Mg3La3CuAu2Zn3 (Imm2)

Mg3La3CuAu2Zn3 was modelled from MgLaCuZn (F-43m) by replacing 66.7% of the Cu by Au in an ordered pattern.

We optimised the atoms and lattice with plane-wave r2SCAN, keeping the symmetry. For comparison we relaxed it with PBEsol and the machine-learned potential PET-OMat-S.

Computing times, on virtual CPUs of a shared AMD EPYC server
Method | k-points | One run
r2SCAN | 7×7×7 | 2.2 min on 2 CPUs
PBEsol | 7×7×7 | 2.6 min on 1 CPU
PET-OMat-S | n/a | under 1 s on 1 CPU
One run is the wall time to compute the 12-atom cell from scratch, at fixed geometry with those k-points, plus any analysis of its bands, orbitals and charges, which differs between methods.

The density of states is a broadened average over interpolated bands, and can be 20% or more from the value at the Fermi level itself.

data_Mg3La3CuAu2Zn3
_symmetry_space_group_name_H-M 'Imm2'
_symmetry_Int_Tables_number 44
_cell_length_a 4.984
_cell_length_b 15.021
_cell_length_c 7.057
_cell_angle_alpha 90
_cell_angle_beta 90
_cell_angle_gamma 90
loop_
_atom_site_label
_atom_site_fract_x
_atom_site_fract_y
_atom_site_fract_z
Mg1 0 0 0.5006
Mg2 0 0.3328 0.4996
Cu1 0.5 0 0.2432
Au1 0 0.168 0.7542
Zn1 0 0.5 0.2589
Zn2 0 0.1685 0.2447
La1 0 0 0.0082
La2 0 0.3376 0.9961

At 0 K, r2SCAN finds no imaginary vibration at the zone centre.

Property | Method and value
Formation energy (eV/atom) | r2SCAN gives −0.438, PBEsol gives −0.409, PET-OMat-S gives −0.425
Volume per atom (Å³) | r2SCAN gives 22.01, PBEsol gives 21.28, PET-OMat-S gives 22.26
Bulk modulus (GPa) | PBEsol gives 67, PET-OMat-S gives 59
Density of states within 0.4 eV of E_F (states/eV per atom) | r2SCAN gives 0.53, PBEsol gives 0.54
Shear modulus (GPa) | PBEsol gives 22, PET-OMat-S gives 14
Debye temperature from elasticity (K) | PBEsol gives 208, PET-OMat-S gives 166

It has no band gap in r2SCAN.